Relaxed structures: C4Br4S3

Biaxial strain was applied to C4Br4S3 in the (010) plane. Positive strain is tensile. The atoms and the rest of the lattice relaxed, so that the only stress is the imposed one.

C4Br4S3 (P-1), relaxed in r2SCAN+D3(BJ)-ATM (our DFT code):
{"group": "P-1", "cell": {"a": 7.822, "b": 8.174, "c": 8.939, "alpha": 110.03, "beta": 103.59, "gamma": 97.19}, "sites": [["Br", "2i", 0.1521, 0.3512, 0.7827], ["Br", "2i", 0.1804, 0.7885, 0.6614], ["Br", "2i", 0.236, 0.5486, 0.2657], ["Br", "2i", 0.2812, 0.0663, 0.4014], ["C", "2i", 0.2342, 0.935, 0.8853], ["C", "2i", 0.2756, 0.0478, 0.1877], ["C", "2i", 0.3165, 0.1144, 0.9617], ["C", "2i", 0.3408, 0.1807, 0.14], ["S", "2i", 0.186, 0.8446, 0.0226], ["S", "2i", 0.3915, 0.2411, 0.8599], ["S", "2i", 0.4522, 0.3933, 0.2817]]}

C4Br4S3 (P-1), -1.5% biaxial strain in the (010) plane, relaxed in HSE06+D3 (VASP):
{"group": "P-1", "cell": {"a": 8.015, "b": 8.371, "c": 9.011, "alpha": 109.22, "beta": 104.11, "gamma": 96.57}, "sites": [["Br", "2i", 0.1589, 0.3559, 0.7874], ["Br", "2i", 0.1851, 0.8043, 0.6707], ["Br", "2i", 0.2328, 0.5378, 0.2654], ["Br", "2i", 0.2797, 0.0655, 0.3965], ["C", "2i", 0.2361, 0.9459, 0.8898], ["C", "2i", 0.2745, 0.0521, 0.1866], ["C", "2i", 0.3115, 0.1197, 0.9635], ["C", "2i", 0.3342, 0.1823, 0.139], ["S", "2i", 0.1925, 0.8577, 0.0258], ["S", "2i", 0.385, 0.2422, 0.8619], ["S", "2i", 0.4412, 0.3873, 0.278]]}

C4Br4S3 (P-1), -1.5% biaxial strain in the (010) plane, relaxed in rVV10 (our DFT code):
{"group": "P-1", "cell": {"a": 7.555, "b": 8.262, "c": 8.704, "alpha": 109.26, "beta": 103.57, "gamma": 98.06}, "sites": [["Br", "2i", 0.1537, 0.365, 0.7863], ["Br", "2i", 0.1722, 0.7784, 0.6523], ["Br", "2i", 0.2332, 0.549, 0.2652], ["Br", "2i", 0.2743, 0.0608, 0.4161], ["C", "2i", 0.2246, 0.9276, 0.8823], ["C", "2i", 0.2659, 0.0411, 0.1933], ["C", "2i", 0.3103, 0.1064, 0.959], ["C", "2i", 0.3345, 0.173, 0.1421], ["S", "2i", 0.1736, 0.8371, 0.0254], ["S", "2i", 0.3936, 0.2317, 0.8533], ["S", "2i", 0.4544, 0.3838, 0.2869]]}

C4Br4S3 (P-1), -1.5% biaxial strain in the (010) plane, relaxed in r2SCAN+D3(BJ) (our DFT code):
{"group": "P-1", "cell": {"a": 7.666, "b": 8.224, "c": 8.78, "alpha": 109.33, "beta": 103.57, "gamma": 97.54}, "sites": [["Br", "2i", 0.1529, 0.3571, 0.7843], ["Br", "2i", 0.1768, 0.789, 0.6588], ["Br", "2i", 0.2354, 0.5449, 0.2659], ["Br", "2i", 0.2793, 0.0627, 0.408], ["C", "2i", 0.2305, 0.9347, 0.8845], ["C", "2i", 0.272, 0.0456, 0.1907], ["C", "2i", 0.3138, 0.1127, 0.9605], ["C", "2i", 0.3382, 0.1779, 0.1411], ["S", "2i", 0.1817, 0.8444, 0.0249], ["S", "2i", 0.3917, 0.2384, 0.8562], ["S", "2i", 0.4529, 0.3878, 0.2838]]}

C4Br4S3 (P-1), -1.5% biaxial strain in the (010) plane, relaxed in r2SCAN+D3(BJ)-ATM (our DFT code):
{"group": "P-1", "cell": {"a": 7.71, "b": 8.239, "c": 8.803, "alpha": 109.3, "beta": 103.74, "gamma": 97.35}, "sites": [["Br", "2i", 0.1533, 0.3572, 0.7843], ["Br", "2i", 0.1785, 0.7908, 0.6597], ["Br", "2i", 0.2351, 0.5444, 0.2657], ["Br", "2i", 0.2796, 0.0637, 0.4067], ["C", "2i", 0.2318, 0.9362, 0.8847], ["C", "2i", 0.2729, 0.0468, 0.1901], ["C", "2i", 0.3143, 0.1137, 0.9606], ["C", "2i", 0.3385, 0.1787, 0.1407], ["S", "2i", 0.1834, 0.8461, 0.0247], ["S", "2i", 0.3914, 0.239, 0.8564], ["S", "2i", 0.4522, 0.3881, 0.2829]]}

C4Br4S3 (P-1), -0.75% biaxial strain in the (010) plane, relaxed in HSE06+D3 (VASP):
{"group": "P-1", "cell": {"a": 8.076, "b": 8.343, "c": 9.079, "alpha": 109.64, "beta": 104.11, "gamma": 96.53}, "sites": [["Br", "2i", 0.1586, 0.3533, 0.7879], ["Br", "2i", 0.1846, 0.8014, 0.6713], ["Br", "2i", 0.2344, 0.5402, 0.2659], ["Br", "2i", 0.2808, 0.0673, 0.3942], ["C", "2i", 0.2362, 0.9443, 0.8898], ["C", "2i", 0.2756, 0.0525, 0.1854], ["C", "2i", 0.3118, 0.1191, 0.9637], ["C", "2i", 0.335, 0.1829, 0.1384], ["S", "2i", 0.193, 0.8565, 0.0248], ["S", "2i", 0.3843, 0.2416, 0.8628], ["S", "2i", 0.4416, 0.3896, 0.2771]]}

C4Br4S3 (P-1), -0.75% biaxial strain in the (010) plane, relaxed in rVV10 (our DFT code):
{"group": "P-1", "cell": {"a": 7.612, "b": 8.216, "c": 8.771, "alpha": 109.6, "beta": 103.57, "gamma": 97.9}, "sites": [["Br", "2i", 0.1525, 0.363, 0.786], ["Br", "2i", 0.1726, 0.7773, 0.6532], ["Br", "2i", 0.2346, 0.5521, 0.2662], ["Br", "2i", 0.2753, 0.0623, 0.4137], ["C", "2i", 0.2252, 0.9271, 0.8827], ["C", "2i", 0.2672, 0.0418, 0.1923], ["C", "2i", 0.3112, 0.1069, 0.9597], ["C", "2i", 0.3359, 0.1741, 0.142], ["S", "2i", 0.1743, 0.8364, 0.0245], ["S", "2i", 0.3934, 0.2328, 0.855], ["S", "2i", 0.4551, 0.3866, 0.2865]]}

C4Br4S3 (P-1), -0.75% biaxial strain in the (010) plane, relaxed in r2SCAN+D3(BJ) (our DFT code):
{"group": "P-1", "cell": {"a": 7.725, "b": 8.185, "c": 8.846, "alpha": 109.67, "beta": 103.57, "gamma": 97.46}, "sites": [["Br", "2i", 0.152, 0.3548, 0.7844], ["Br", "2i", 0.1768, 0.7877, 0.6599], ["Br", "2i", 0.2368, 0.5475, 0.2668], ["Br", "2i", 0.2809, 0.0649, 0.4059], ["C", "2i", 0.2314, 0.9342, 0.8851], ["C", "2i", 0.2739, 0.0466, 0.1899], ["C", "2i", 0.3148, 0.1132, 0.9612], ["C", "2i", 0.3398, 0.1792, 0.141], ["S", "2i", 0.1829, 0.8438, 0.0243], ["S", "2i", 0.3912, 0.2394, 0.8577], ["S", "2i", 0.4538, 0.3909, 0.2832]]}

C4Br4S3 (P-1), -0.75% biaxial strain in the (010) plane, relaxed in r2SCAN+D3(BJ)-ATM (our DFT code):
{"group": "P-1", "cell": {"a": 7.769, "b": 8.199, "c": 8.87, "alpha": 109.62, "beta": 103.74, "gamma": 97.25}, "sites": [["Br", "2i", 0.1527, 0.3547, 0.7838], ["Br", "2i", 0.1791, 0.7899, 0.6608], ["Br", "2i", 0.2359, 0.5467, 0.2662], ["Br", "2i", 0.2803, 0.0652, 0.4042], ["C", "2i", 0.2328, 0.9358, 0.8853], ["C", "2i", 0.2742, 0.0474, 0.1891], ["C", "2i", 0.3155, 0.1142, 0.9614], ["C", "2i", 0.3399, 0.1798, 0.1406], ["S", "2i", 0.1843, 0.8455, 0.0239], ["S", "2i", 0.3915, 0.2403, 0.8584], ["S", "2i", 0.4526, 0.3908, 0.2825]]}

C4Br4S3 (P-1), +0.75% biaxial strain in the (010) plane, relaxed in HSE06+D3 (VASP):
{"group": "P-1", "cell": {"a": 8.197, "b": 8.315, "c": 9.216, "alpha": 110.55, "beta": 104.11, "gamma": 96.49}, "sites": [["Br", "2i", 0.1602, 0.3442, 0.7838], ["Br", "2i", 0.1898, 0.7961, 0.6719], ["Br", "2i", 0.2319, 0.5418, 0.2633], ["Br", "2i", 0.2779, 0.0701, 0.3877], ["C", "2i", 0.2389, 0.9415, 0.8891], ["C", "2i", 0.2754, 0.053, 0.1817], ["C", "2i", 0.3134, 0.1182, 0.964], ["C", "2i", 0.3349, 0.184, 0.1369], ["S", "2i", 0.1944, 0.8543, 0.0211], ["S", "2i", 0.386, 0.2415, 0.8665], ["S", "2i", 0.4384, 0.394, 0.2759]]}

C4Br4S3 (P-1), +0.75% biaxial strain in the (010) plane, relaxed in rVV10 (our DFT code):
{"group": "P-1", "cell": {"a": 7.726, "b": 8.132, "c": 8.903, "alpha": 110.36, "beta": 103.57, "gamma": 97.64}, "sites": [["Br", "2i", 0.1504, 0.3568, 0.7833], ["Br", "2i", 0.1737, 0.7745, 0.6543], ["Br", "2i", 0.236, 0.5571, 0.2665], ["Br", "2i", 0.2773, 0.0662, 0.4086], ["C", "2i", 0.2273, 0.9258, 0.8828], ["C", "2i", 0.2705, 0.0435, 0.1897], ["C", "2i", 0.3138, 0.1078, 0.9605], ["C", "2i", 0.3391, 0.1768, 0.1412], ["S", "2i", 0.1764, 0.835, 0.022], ["S", "2i", 0.3936, 0.2349, 0.8579], ["S", "2i", 0.4564, 0.3929, 0.2852]]}

C4Br4S3 (P-1), +0.75% biaxial strain in the (010) plane, relaxed in r2SCAN+D3(BJ) (our DFT code):
{"group": "P-1", "cell": {"a": 7.841, "b": 8.123, "c": 8.98, "alpha": 110.45, "beta": 103.56, "gamma": 97.34}, "sites": [["Br", "2i", 0.1506, 0.3471, 0.7813], ["Br", "2i", 0.1784, 0.7837, 0.6608], ["Br", "2i", 0.2371, 0.5508, 0.2657], ["Br", "2i", 0.2834, 0.0688, 0.4007], ["C", "2i", 0.2339, 0.9322, 0.8848], ["C", "2i", 0.2774, 0.048, 0.1871], ["C", "2i", 0.3173, 0.1134, 0.9615], ["C", "2i", 0.3428, 0.1814, 0.1397], ["S", "2i", 0.186, 0.8421, 0.0218], ["S", "2i", 0.3914, 0.2406, 0.86], ["S", "2i", 0.4543, 0.3969, 0.2813]]}

C4Br4S3 (P-1), +0.75% biaxial strain in the (010) plane, relaxed in r2SCAN+D3(BJ)-ATM (our DFT code):
{"group": "P-1", "cell": {"a": 7.885, "b": 8.139, "c": 9.004, "alpha": 110.44, "beta": 103.74, "gamma": 97.09}, "sites": [["Br", "2i", 0.1506, 0.3461, 0.7797], ["Br", "2i", 0.1799, 0.7857, 0.6613], ["Br", "2i", 0.2366, 0.55, 0.2643], ["Br", "2i", 0.2837, 0.0691, 0.3991], ["C", "2i", 0.2352, 0.9336, 0.8848], ["C", "2i", 0.2782, 0.0487, 0.1863], ["C", "2i", 0.3177, 0.1141, 0.9614], ["C", "2i", 0.343, 0.1818, 0.1391], ["S", "2i", 0.1877, 0.8436, 0.0213], ["S", "2i", 0.3912, 0.2411, 0.8603], ["S", "2i", 0.4533, 0.3966, 0.2805]]}

C4Br4S3 (P-1), +1.5% biaxial strain in the (010) plane, relaxed in HSE06+D3 (VASP):
{"group": "P-1", "cell": {"a": 8.258, "b": 8.301, "c": 9.285, "alpha": 110.95, "beta": 104.12, "gamma": 96.63}, "sites": [["Br", "2i", 0.1599, 0.3381, 0.7815], ["Br", "2i", 0.1901, 0.7918, 0.6722], ["Br", "2i", 0.2312, 0.5416, 0.2622], ["Br", "2i", 0.2787, 0.0721, 0.3853], ["C", "2i", 0.2397, 0.9391, 0.8888], ["C", "2i", 0.2765, 0.0531, 0.1802], ["C", "2i", 0.314, 0.1169, 0.9637], ["C", "2i", 0.3356, 0.1842, 0.1359], ["S", "2i", 0.1955, 0.8525, 0.02], ["S", "2i", 0.3858, 0.2401, 0.8669], ["S", "2i", 0.438, 0.3963, 0.2744]]}

C4Br4S3 (P-1), +1.5% biaxial strain in the (010) plane, relaxed in rVV10 (our DFT code):
{"group": "P-1", "cell": {"a": 7.784, "b": 8.098, "c": 8.969, "alpha": 110.84, "beta": 103.57, "gamma": 97.46}, "sites": [["Br", "2i", 0.15, 0.3517, 0.7795], ["Br", "2i", 0.1765, 0.7727, 0.6538], ["Br", "2i", 0.2346, 0.5588, 0.2643], ["Br", "2i", 0.2769, 0.0683, 0.4048], ["C", "2i", 0.2293, 0.9248, 0.8818], ["C", "2i", 0.2716, 0.0441, 0.1874], ["C", "2i", 0.3154, 0.1081, 0.9603], ["C", "2i", 0.3401, 0.178, 0.14], ["S", "2i", 0.1779, 0.834, 0.0195], ["S", "2i", 0.3947, 0.236, 0.8594], ["S", "2i", 0.4554, 0.3962, 0.2843]]}

C4Br4S3 (P-1), +1.5% biaxial strain in the (010) plane, relaxed in r2SCAN+D3(BJ) (our DFT code):
{"group": "P-1", "cell": {"a": 7.899, "b": 8.098, "c": 9.047, "alpha": 110.91, "beta": 103.56, "gamma": 97.32}, "sites": [["Br", "2i", 0.1496, 0.3409, 0.7778], ["Br", "2i", 0.1793, 0.7804, 0.6607], ["Br", "2i", 0.2361, 0.5514, 0.2636], ["Br", "2i", 0.2849, 0.0712, 0.3979], ["C", "2i", 0.2355, 0.9304, 0.8843], ["C", "2i", 0.2795, 0.0486, 0.1855], ["C", "2i", 0.3185, 0.1129, 0.9612], ["C", "2i", 0.3443, 0.1823, 0.1386], ["S", "2i", 0.188, 0.8408, 0.0203], ["S", "2i", 0.3915, 0.2404, 0.8606], ["S", "2i", 0.4541, 0.4001, 0.2799]]}

C4Br4S3 (P-1), +1.5% biaxial strain in the (010) plane, relaxed in r2SCAN+D3(BJ)-ATM (our DFT code):
{"group": "P-1", "cell": {"a": 7.944, "b": 8.116, "c": 9.071, "alpha": 110.89, "beta": 103.74, "gamma": 97.11}, "sites": [["Br", "2i", 0.1502, 0.3402, 0.7765], ["Br", "2i", 0.1818, 0.7823, 0.6612], ["Br", "2i", 0.2349, 0.5506, 0.2621], ["Br", "2i", 0.2846, 0.0716, 0.3962], ["C", "2i", 0.2371, 0.9318, 0.8842], ["C", "2i", 0.28, 0.0494, 0.1845], ["C", "2i", 0.319, 0.1137, 0.961], ["C", "2i", 0.3441, 0.1828, 0.138], ["S", "2i", 0.19, 0.8422, 0.0197], ["S", "2i", 0.3915, 0.241, 0.861], ["S", "2i", 0.4525, 0.4, 0.2791]]}

C4Br4S3 (P-1), +1.5% biaxial strain in the (010) plane, other dimensions held, relaxed in HSE06+D3 (VASP):
{"group": "P-1", "cell": {"a": 8.259, "b": 8.355, "c": 9.285, "alpha": 110.24, "beta": 104.11, "gamma": 96.59}, "sites": [["Br", "2i", 0.1604, 0.3425, 0.7812], ["Br", "2i", 0.1918, 0.8018, 0.6734], ["Br", "2i", 0.2317, 0.5388, 0.2592], ["Br", "2i", 0.2788, 0.0677, 0.3824], ["C", "2i", 0.241, 0.9445, 0.8887], ["C", "2i", 0.2767, 0.0529, 0.1785], ["C", "2i", 0.3144, 0.1202, 0.9633], ["C", "2i", 0.3353, 0.1841, 0.1345], ["S", "2i", 0.1971, 0.856, 0.0191], ["S", "2i", 0.3862, 0.2443, 0.8671], ["S", "2i", 0.4372, 0.3925, 0.2727]]}

C4Br4S3 (P-1), +1.5% biaxial strain in the (010) plane, other dimensions held, relaxed in rVV10 (our DFT code):
{"group": "P-1", "cell": {"a": 7.785, "b": 8.191, "c": 8.969, "alpha": 110.24, "beta": 103.57, "gamma": 97.83}, "sites": [["Br", "2i", 0.1516, 0.3575, 0.7856], ["Br", "2i", 0.1775, 0.7778, 0.6581], ["Br", "2i", 0.2354, 0.5569, 0.2683], ["Br", "2i", 0.2762, 0.0665, 0.4057], ["C", "2i", 0.2294, 0.9284, 0.8845], ["C", "2i", 0.2703, 0.045, 0.1888], ["C", "2i", 0.3132, 0.1098, 0.9615], ["C", "2i", 0.3374, 0.1782, 0.1407], ["S", "2i", 0.1794, 0.8375, 0.0227], ["S", "2i", 0.3923, 0.2364, 0.8594], ["S", "2i", 0.4535, 0.3931, 0.2838]]}

C4Br4S3 (P-1), +1.5% biaxial strain in the (010) plane, other dimensions held, relaxed in r2SCAN+D3(BJ) (our DFT code):
{"group": "P-1", "cell": {"a": 7.9, "b": 8.173, "c": 9.047, "alpha": 110.3, "beta": 103.57, "gamma": 97.47}, "sites": [["Br", "2i", 0.1517, 0.3478, 0.7839], ["Br", "2i", 0.181, 0.7876, 0.6651], ["Br", "2i", 0.2373, 0.5502, 0.2673], ["Br", "2i", 0.283, 0.0692, 0.3984], ["C", "2i", 0.2357, 0.9351, 0.8872], ["C", "2i", 0.2777, 0.0495, 0.1868], ["C", "2i", 0.3173, 0.1154, 0.9631], ["C", "2i", 0.3421, 0.1827, 0.1398], ["S", "2i", 0.1883, 0.8449, 0.0231], ["S", "2i", 0.3907, 0.2422, 0.8621], ["S", "2i", 0.4526, 0.3968, 0.2803]]}

C4Br4S3 (P-1), +1.5% biaxial strain in the (010) plane, other dimensions held, relaxed in r2SCAN+D3(BJ)-ATM (our DFT code):
{"group": "P-1", "cell": {"a": 7.945, "b": 8.191, "c": 9.071, "alpha": 110.26, "beta": 103.74, "gamma": 97.25}, "sites": [["Br", "2i", 0.1537, 0.3473, 0.7818], ["Br", "2i", 0.1857, 0.7894, 0.6649], ["Br", "2i", 0.2334, 0.548, 0.2646], ["Br", "2i", 0.2801, 0.0685, 0.3949], ["C", "2i", 0.2379, 0.9363, 0.8862], ["C", "2i", 0.2769, 0.0498, 0.1845], ["C", "2i", 0.318, 0.1161, 0.9623], ["C", "2i", 0.3409, 0.1829, 0.1383], ["S", "2i", 0.1898, 0.846, 0.021], ["S", "2i", 0.3918, 0.2429, 0.8625], ["S", "2i", 0.4492, 0.3964, 0.2789]]}
